Hexagonal MgCdCu3Si from first principles

This crystal was derived from Mg2Cu3Si (P63/mmc) by replacing 50% of the Mg by Cd in an ordered pattern.

VASP relaxed the cell in r2SCAN, with PBE PAW potentials (Mg, Si, Cu, Cd), a 500 eV cutoff, Gaussian smearing of 0.1 eV. A copy was also relaxed with the machine-learned potential MACE-MPA-0.

Computing times, on virtual CPUs of a shared Intel Xeon server
Method | k-points | One run
r2SCAN (VASP) | 7×7×4 | not given
r2SCAN (GPAW) | 7×7×4 | 3.1 min on 8 CPUs
TM (VASP) | 7×7×4 | not given
LAK (VASP) | 7×7×4 | not given
HSE06 (VASP) | 6×6×4 | not given
HSE03 (VASP) | 6×6×4 | not given
MACE-MPA-0 | n/a | under 1 s on 1 CPU
One run is the wall time to compute the 12-atom cell from scratch, at fixed geometry with those k-points, plus any analysis of its bands, orbitals and charges, which differs between methods. HSE06 (VASP) takes its exact exchange from every second k-point along each axis. HSE03 (VASP) takes its exact exchange from every second k-point along each axis.

The density of states is a broadened average over interpolated bands, and can be 20% or more from the value at the Fermi level itself. The k-mesh alone can make changes of about 3% in the density of states, so its trend here is hardly resolved.

Property | r2SCAN | MACE-MPA-0
Formation energy (eV/atom) | −0.138 | −0.138
Volume per atom (Å³) | 14.23 | 14.70
Bulk modulus (GPa) | n/a | 96
Density of states within 0.4 eV of E_F (states/eV per atom) | 0.21 | n/a

It has no band gap in r2SCAN, and the states at the Fermi level are mainly Cu d and Cu p. It has none in HSE06 or HSE03 either. With 9×9×5 k-points in place of 7×7×4, r2SCAN gives a density of states within 0.4 eV of E_F of 0.23 states/eV per atom.

At 0 K, MACE-MPA-0 finds no imaginary vibration in a supercell of 48 atoms. Its r2SCAN energy of mixing from Mg2Cu3Si and Cd2Cu3Si in the P63/mmc structure is −11 meV/atom.

The crystal is hexagonal (P63mc). Its primitive cell in POSCAR format:
MgCdCu3Si
1.0
5.0218 0 0
-2.5109 4.349 0
0 0 7.8172
Mg Cd Si Cu
2 2 2 6
Direct
0.3333 0.6667 0.0609
0.6667 0.3333 0.5609
0.6667 0.3333 0.9353
0.3333 0.6667 0.4353
0 0 0.0022
0 0 0.5022
0.8322 0.6643 0.2505
0.1678 0.3357 0.7505
0.1678 0.8322 0.7505
0.8322 0.1678 0.2505
0.3357 0.1678 0.2505
0.6643 0.8322 0.7505